Computed properties of Hf3W2Si3 (P63/mcm)

Hf3W2Si3 was derived from Zr3W2Si3 (P63/mcm; itself made from Zr3Ti2Si3 by substitution) by replacing Zr by Hf.

How was it computed?
GPAW relaxed the cell in PBEsol, with GPAW's PBE PAW data sets, plane waves to 550 eV, Gaussian smearing of 0.1 eV. A copy was also relaxed with the machine-learned potential MACE-MPA-0.

Computing times, on virtual CPUs of a shared server
Method | k-points | One run
PBEsol (GPAW) | 5×5×6 | 2.7 min on 4 CPUs
MACE-MPA-0 | n/a | under 1 s on 1 CPU
One run is the wall time to compute the 16-atom cell from scratch, at fixed geometry with those k-points, plus any analysis of its bands, orbitals and charges, which differs between methods.

The density of states is a broadened average over interpolated bands, and can be 20% or more from the value at the Fermi level itself.

What does the calculation predict?
Method | Formation energy (eV/atom) | Volume per atom (Å³) | Bulk modulus (GPa) | Density of states within 0.4 eV of E_F (states/eV per atom)
PBEsol | −0.669 | 16.33 | n/a | 0.49
MACE-MPA-0 | −0.607 | 16.41 | 198 | n/a

It has no band gap in PBEsol, and the states at the Fermi level are mainly Hf d and W d.

What is known of its stability?
At 0 K, MACE-MPA-0 finds no imaginary vibration in a supercell of 32 atoms.

Where are the atoms?
data_Hf3W2Si3
_symmetry_space_group_name_H-M 'P63/mcm'
_symmetry_Int_Tables_number 193
_cell_length_a 7.62
_cell_length_b 7.62
_cell_length_c 5.196
_cell_angle_alpha 90
_cell_angle_beta 90
_cell_angle_gamma 120
loop_
_atom_site_label
_atom_site_fract_x
_atom_site_fract_y
_atom_site_fract_z
Si1 0 0.3987 0.25
Hf1 0 0.2487 0.75
W1 0.3333 0.6667 0